Hexagonal Ti2MoC2 from first principles

The starting structure is that of Ti3C2 (P6_3/mmc), with 1/3 of the Ti replaced by Mo in one ordered arrangement.

We optimised the atoms and lattice with plane-wave r2SCAN in VASP, keeping the symmetry. We then ran the hybrid HSE06 (VASP) on the result. For comparison we relaxed it with PBEsol (VASP) and the machine-learned potential PET-OMat-S.

Computing times, on virtual CPUs of a shared Intel Xeon server
Method | k-points | One run
r2SCAN (VASP) | 12×12×2 | not given
r2SCAN (GPAW) | 12×12×2 | 2.1 min on 8 CPUs
PBEsol (VASP) | 12×12×2 | not given
MGGAC (VASP) | 12×12×2 | not given
rSCAN (VASP) | 12×12×2 | not given
HSE06 (VASP) | 12×12×2 | not given
PET-OMat-S | n/a | under 1 s on 1 CPU
One run is the wall time to compute the 10-atom cell from scratch, at fixed geometry with those k-points, plus any analysis of its bands, orbitals and charges, which differs between methods. HSE06 (VASP) takes its exact exchange from every second k-point along each axis.

A machine-learned potential finds that this structure, once disturbed, distorts and gains at least 107 meV per atom. The formation energy's elemental references include diamond-cubic C. HSE06 tends to make a metal's bands too wide and its moments too large, so a GGA is often nearer to measurement. The density of states is a broadened average over interpolated bands, and can be 20% or more from the value at the Fermi level itself.

The crystal is hexagonal (P-6m2). Its primitive cell in POSCAR format:
Ti2MoC2
1.0
3.0798 0 0
-1.5399 2.6671 0
0 0 14.8181
C Ti Mo
4 4 2
Direct
0.6667 0.3333 0.6666
0.3333 0.6667 0.1591
0.6667 0.3333 0.3334
0.3333 0.6667 0.8409
0.3333 0.6667 0.595
0.3333 0.6667 0.405
0 0 0.7545
0 0 0.2455
0.6667 0.3333 0.086
0.6667 0.3333 0.914

Property | Method and value
Formation energy (eV/atom) | r2SCAN gives −0.614, PBEsol gives −0.548, PET-OMat-S gives −0.525
Volume per atom (Å³) | r2SCAN gives 12.17, PBEsol gives 11.87, PET-OMat-S gives 12.21
Density of states at E_F (states/eV per atom) | r2SCAN gives 0.41, HSE06 gives 0.30, PBEsol gives 0.43

It has no band gap in r2SCAN, and the states at the Fermi level are mainly Ti d and Mo d. It has none in HSE06 either.

At 0 K, PET-OMat-S finds it unstable, with imaginary vibration at the zone centre (down to 76i cm⁻¹).